Relaxed structures: La2O3

In La2O3, every La atom was replaced by Y, Gd or Lu. Each began in the structure of La2O3, and the atoms and the lattice relaxed within its symmetry.

Lu2O3 (P-3m1), held on the lattice of La2O3, relaxed in PBEsol (VASP):
{"group": "P-3m1", "cell": {"a": 3.905, "c": 6.036}, "sites": [["Lu", "2d", "1/3", "2/3", 0.7347], ["O", "1a", 0, 0, 0], ["O", "2d", "1/3", "2/3", 0.359]]}
